Relaxed structures: ZrTi3O8

One point defect at a time was put into ZrTi3O8: O interstitial; Li interstitial. The perfect cell has 36 atoms. Its lattice was held, and the atoms relaxed.

A neutral O interstitial in ZrTi3O8 (Cm), 36-atom cell, relaxed in PBEsol (VASP):
37
Lattice="-7.6492 0 0 -1.8839 4.936 -5.7562 1.8839 -4.936 -5.7562" pbc="T T T"
O -3.833 -0.575 -9.604
O -0.017 -0.358 -9.613
O -3.919 1.869 -7.855
O -7.575 1.939 -7.823
O -3.865 -2.089 -7.654
O -0.01 -1.939 -7.677
Ti -3.827 -0.134 -7.667
Ti -7.59 0.023 -7.681
Ti -5.722 2.395 -7.694
Zr -1.948 2.423 -7.707
O -5.728 0.314 -7.629
O -1.946 0.327 -7.641
Ti -5.75 -4.908 -5.756
O -0.103 -4.565 -5.756
O -3.831 -4.54 -5.756
O -5.726 -3.005 -5.756
O -2.025 -3.007 -5.756
Ti -3.84 -2.532 -5.756
Zr -0.077 -2.476 -5.756
O -3.829 -0.509 -5.756
O -0.025 -0.307 -5.756
O -5.724 2.795 -5.756
O -1.187 2.95 -5.756
O -2.679 2.998 -5.756
Ti -5.725 4.811 -5.756
O -3.865 -2.089 -3.858
O -5.728 0.314 -3.883
O -1.946 0.327 -3.871
O -0.01 -1.939 -3.835
Ti -3.827 -0.134 -3.845
Ti -7.59 0.023 -3.832
Ti -5.722 2.395 -3.819
Zr -1.948 2.423 -3.805
O -7.575 1.939 -3.689
O -3.919 1.869 -3.657
O -3.833 -0.575 -1.908
O -0.017 -0.358 -1.9

A neutral Li interstitial in ZrTi3O8 (Cm), 36-atom cell, relaxed in PBEsol (VASP):
37
Lattice="-7.6492 0 0 -1.8839 4.936 -5.7562 1.8839 -4.936 -5.7562" pbc="T T T"
O -3.825 -0.459 -9.591
O -0.023 -0.249 -9.589
O -3.864 -2.029 -7.674
O -0.008 -1.857 -7.665
Ti -3.892 -0.053 -7.71
Ti -7.597 0.109 -7.708
O -5.735 0.415 -7.656
O -3.907 1.977 -7.703
O -7.598 2.051 -7.676
Ti -5.729 2.503 -7.677
Zr -1.952 2.53 -7.693
O -1.949 0.405 -7.6
Ti -5.732 -4.854 -5.756
O -3.832 -4.516 -5.756
O -0.048 -4.546 -5.756
O -5.693 -2.907 -5.756
O -2 -2.924 -5.756
Ti -3.839 -2.479 -5.756
Zr -0.022 -2.451 -5.756
O -3.783 -0.465 -5.756
O -0.076 -0.261 -5.756
Li -1.939 -0.043 -5.756
O -5.721 2.918 -5.756
O -1.919 3.054 -5.756
Ti -5.717 4.887 -5.756
O -5.735 0.415 -3.857
O -1.949 0.405 -3.912
O -3.864 -2.029 -3.838
O -0.008 -1.857 -3.847
Ti -3.892 -0.053 -3.803
Ti -7.597 0.109 -3.804
O -3.907 1.977 -3.81
O -7.598 2.051 -3.837
Ti -5.729 2.503 -3.835
Zr -1.952 2.53 -3.82
O -3.825 -0.459 -1.921
O -0.023 -0.249 -1.923
